Relaxed structures: Ti2Mo2N3

One point defect at a time was put into Ti2Mo2N3: N vacancy (next to 2 Mo and 4 Ti); N vacancy (next to 4 Mo and 2 Ti). The perfect cell has 35 atoms. Its lattice was held, and the atoms relaxed.

Ti2Mo2N3 (I4/mmm), relaxed in r2SCAN+SOC:
{"group": "I4/mmm", "cell": {"a": 4.23, "c": 8.357}, "sites": [["Mo", "4c", 0, 0.5, 0], ["N", "2a", 0, 0, 0], ["N", "4d", 0, 0.5, 0.25], ["Ti", "4e", 0, 0, 0.2499]]}

A neutral N vacancy (next to 2 Mo and 4 Ti) in Ti2Mo2N3 (I4/mmm), 35-atom cell, relaxed in r2SCAN:
{"group": "I-4", "cell": {"a": 9.459, "c": 8.358}, "sites": [["Mo", "4f", 0, 0.5, 0.5176], ["Mo", "8g", 0.0997, 0.2008, 0.9993], ["Mo", "8g", 0.102, 0.2018, 0.5002], ["N", "2a", 0, 0, 0], ["N", "2c", 0, 0.5, 0.25], ["N", "8g", 0.0996, 0.7004, 0.5014], ["N", "8g", 0.1, 0.2002, 0.2505], ["N", "8g", 0.1009, 0.1985, 0.7493], ["Ti", "4e", 0, 0, 0.248], ["Ti", "8g", 0.0983, 0.6967, 0.2507], ["Ti", "8g", 0.1018, 0.7017, 0.7512]]}

A neutral N vacancy (next to 2 Mo and 4 Ti) in Ti2Mo2N3 (I4/mmm), 35-atom cell, relaxed in PBEsol:
{"group": "I-4", "cell": {"a": 9.399, "c": 8.304}, "sites": [["Mo", "4f", 0, 0.5, 0.5077], ["Mo", "8g", 0.0989, 0.2012, 0.9992], ["Mo", "8g", 0.1022, 0.2021, 0.5003], ["N", "2a", 0, 0, 0], ["N", "2c", 0, 0.5, 0.25], ["N", "8g", 0.0994, 0.7, 0.5016], ["N", "8g", 0.1001, 0.2004, 0.2504], ["N", "8g", 0.1004, 0.1996, 0.7495], ["Ti", "4e", 0, 0, 0.2467], ["Ti", "8g", 0.0991, 0.6989, 0.2531], ["Ti", "8g", 0.1019, 0.7032, 0.7496]]}

A neutral N vacancy (next to 2 Mo and 4 Ti) in Ti2Mo2N3 (I4/mmm), 35-atom cell, relaxed in r2SCAN+SOC:
{"group": "I-4", "cell": {"a": 9.459, "c": 8.357}, "sites": [["Mo", "4f", 0, 0.5, 0.5176], ["Mo", "8g", 0.0997, 0.2008, 0.9993], ["Mo", "8g", 0.1021, 0.2019, 0.5002], ["N", "2a", 0, 0, 0], ["N", "2c", 0, 0.5, 0.25], ["N", "8g", 0.0996, 0.7003, 0.5014], ["N", "8g", 0.1, 0.2003, 0.2505], ["N", "8g", 0.1009, 0.1985, 0.7493], ["Ti", "4e", 0, 0, 0.248], ["Ti", "8g", 0.0983, 0.6967, 0.2507], ["Ti", "8g", 0.1019, 0.7018, 0.7512]]}

A neutral N vacancy (next to 4 Mo and 2 Ti) in Ti2Mo2N3 (I4/mmm), 35-atom cell, relaxed in r2SCAN:
{"group": "I4/m", "cell": {"a": 9.459, "c": 8.358}, "sites": [["Mo", "4c", 0, 0.5, 0], ["Mo", "8h", 0.0953, 0.1914, 0], ["Mo", "8h", 0.1004, 0.2, 0.5], ["N", "4d", 0, 0.5, 0.25], ["N", "8h", 0.1063, 0.6981, 0.5], ["N", "16i", 0.0994, 0.1995, 0.2493], ["Ti", "4e", 0, 0, 0.252], ["Ti", "16i", 0.1, 0.701, 0.252]]}

A neutral N vacancy (next to 4 Mo and 2 Ti) in Ti2Mo2N3 (I4/mmm), 35-atom cell, relaxed in PBEsol:
{"group": "I4/m", "cell": {"a": 9.399, "c": 8.304}, "sites": [["Mo", "4c", 0, 0.5, 0], ["Mo", "8h", 0.0963, 0.1935, 0], ["Mo", "8h", 0.0998, 0.1998, 0.5], ["N", "4d", 0, 0.5, 0.25], ["N", "8h", 0.1057, 0.6985, 0.5], ["N", "16i", 0.0992, 0.1993, 0.2493], ["Ti", "4e", 0, 0, 0.2513], ["Ti", "16i", 0.1001, 0.7009, 0.2529]]}

A neutral N vacancy (next to 4 Mo and 2 Ti) in Ti2Mo2N3 (I4/mmm), 35-atom cell, relaxed in r2SCAN+SOC:
{"group": "I4/m", "cell": {"a": 9.459, "c": 8.357}, "sites": [["Mo", "4c", 0, 0.5, 0], ["Mo", "8h", 0.0954, 0.1915, 0], ["Mo", "8h", 0.1005, 0.2001, 0.5], ["N", "4d", 0, 0.5, 0.25], ["N", "8h", 0.1061, 0.6981, 0.5], ["N", "16i", 0.0993, 0.1995, 0.2493], ["Ti", "4e", 0, 0, 0.2522], ["Ti", "16i", 0.1, 0.701, 0.2519]]}
